Relaxed structures: Cd3In2SiO8

Biaxial strain was applied to Cd3In2SiO8 in the (100) plane. Positive strain is tensile. Indices refer to the conventional cell of the ordered crystal (Cm). The atoms and the rest of the lattice relaxed, so that the only stress is the imposed one.

Cd3In2SiO8 (Cm), unstable to distortion according to a learned potential, relaxed in PBE (VASP):
{"group": "Cm", "cell": {"a": 18.155, "b": 3.352, "c": 6.37, "beta": 96.85}, "sites": [["Cd", "2a", 0.1789, 0, 0.3892], ["Cd", "2a", 0.3245, 0, 0.0946], ["Cd", "2a", 0.3422, 0.5, 0.6232], ["In", "2a", 0.0077, 0, 0.0162], ["In", "2a", 0.0268, 0.5, 0.5393], ["O", "2a", 0.0572, 0, 0.3457], ["O", "2a", 0.0774, 0.5, 0.915], ["O", "2a", 0.1544, 0.5, 0.6183], ["O", "2a", 0.1799, 0, 0.9969], ["O", "2a", 0.272, 0.5, 0.8945], ["O", "2a", 0.2982, 0, 0.4219], ["O", "2a", 0.4425, 0, 0.0975], ["O", "2a", 0.4648, 0.5, 0.6648], ["Si", "2a", 0.1734, 0.5, 0.8828]]}

Cd3In2SiO8 (Cm), -2% biaxial strain in the (100) plane, relaxed in PBE (VASP):
{"group": "Cm", "cell": {"a": 18.455, "b": 3.285, "c": 6.243, "beta": 96.26}, "sites": [["Cd", "2a", 0.18, 0, 0.3855], ["Cd", "2a", 0.327, 0, 0.0901], ["Cd", "2a", 0.3428, 0.5, 0.6206], ["In", "2a", 0.0074, 0, 0.0187], ["In", "2a", 0.0262, 0.5, 0.5386], ["O", "2a", 0.0593, 0, 0.3468], ["O", "2a", 0.0763, 0.5, 0.9077], ["O", "2a", 0.1556, 0.5, 0.6148], ["O", "2a", 0.1781, 0, 0.999], ["O", "2a", 0.2706, 0.5, 0.8942], ["O", "2a", 0.2974, 0, 0.418], ["O", "2a", 0.4437, 0, 0.1173], ["O", "2a", 0.4627, 0.5, 0.6672], ["Si", "2a", 0.173, 0.5, 0.8816]]}

Cd3In2SiO8 (Cm), -1% biaxial strain in the (100) plane, relaxed in PBE (VASP):
{"group": "Cm", "cell": {"a": 18.308, "b": 3.318, "c": 6.307, "beta": 96.63}, "sites": [["Cd", "2a", 0.1794, 0, 0.3874], ["Cd", "2a", 0.3256, 0, 0.0933], ["Cd", "2a", 0.3426, 0.5, 0.6228], ["In", "2a", 0.0075, 0, 0.0169], ["In", "2a", 0.0267, 0.5, 0.539], ["O", "2a", 0.0582, 0, 0.3459], ["O", "2a", 0.0769, 0.5, 0.9113], ["O", "2a", 0.1549, 0.5, 0.6167], ["O", "2a", 0.179, 0, 0.9983], ["O", "2a", 0.2713, 0.5, 0.8946], ["O", "2a", 0.2978, 0, 0.4206], ["O", "2a", 0.443, 0, 0.1056], ["O", "2a", 0.4639, 0.5, 0.6653], ["Si", "2a", 0.1732, 0.5, 0.8824]]}

Cd3In2SiO8 (Cm), +1% biaxial strain in the (100) plane, relaxed in PBE (VASP):
{"group": "Cm", "cell": {"a": 18.004, "b": 3.385, "c": 6.434, "beta": 97.07}, "sites": [["Cd", "2a", 0.1786, 0, 0.3913], ["Cd", "2a", 0.3235, 0, 0.0958], ["Cd", "2a", 0.3417, 0.5, 0.6238], ["In", "2a", 0.0079, 0, 0.0154], ["In", "2a", 0.0267, 0.5, 0.5389], ["O", "2a", 0.0563, 0, 0.3453], ["O", "2a", 0.0779, 0.5, 0.9188], ["O", "2a", 0.1539, 0.5, 0.62], ["O", "2a", 0.1806, 0, 0.995], ["O", "2a", 0.2728, 0.5, 0.8946], ["O", "2a", 0.2987, 0, 0.4231], ["O", "2a", 0.4422, 0, 0.0903], ["O", "2a", 0.4657, 0.5, 0.6646], ["Si", "2a", 0.1736, 0.5, 0.883]]}

Cd3In2SiO8 (Cm), +2% biaxial strain in the (100) plane, relaxed in PBE (VASP):
{"group": "Cm", "cell": {"a": 17.846, "b": 3.419, "c": 6.498, "beta": 97.13}, "sites": [["Cd", "2a", 0.1783, 0, 0.394], ["Cd", "2a", 0.3226, 0, 0.0948], ["Cd", "2a", 0.3411, 0.5, 0.6223], ["In", "2a", 0.0083, 0, 0.0157], ["In", "2a", 0.0261, 0.5, 0.5375], ["O", "2a", 0.0555, 0, 0.3454], ["O", "2a", 0.0785, 0.5, 0.924], ["O", "2a", 0.1531, 0.5, 0.6216], ["O", "2a", 0.1814, 0, 0.992], ["O", "2a", 0.2735, 0.5, 0.8934], ["O", "2a", 0.2992, 0, 0.4228], ["O", "2a", 0.4422, 0, 0.0881], ["O", "2a", 0.4666, 0.5, 0.6655], ["Si", "2a", 0.1738, 0.5, 0.8829]]}

Cd3In2SiO8 (Cm), +2% biaxial strain in the (100) plane, other dimensions held, relaxed in PBE (VASP):
{"group": "Cm", "cell": {"a": 18.161, "b": 3.419, "c": 6.498, "beta": 97.02}, "sites": [["Cd", "2a", 0.1783, 0, 0.3945], ["Cd", "2a", 0.3228, 0, 0.0942], ["Cd", "2a", 0.3419, 0.5, 0.6219], ["In", "2a", 0.0079, 0, 0.0168], ["In", "2a", 0.0278, 0.5, 0.5443], ["O", "2a", 0.0561, 0, 0.347], ["O", "2a", 0.0785, 0.5, 0.9207], ["O", "2a", 0.1537, 0.5, 0.6219], ["O", "2a", 0.1808, 0, 0.9924], ["O", "2a", 0.2725, 0.5, 0.8944], ["O", "2a", 0.2982, 0, 0.4227], ["O", "2a", 0.4412, 0, 0.0806], ["O", "2a", 0.4664, 0.5, 0.6653], ["Si", "2a", 0.1738, 0.5, 0.8833]]}
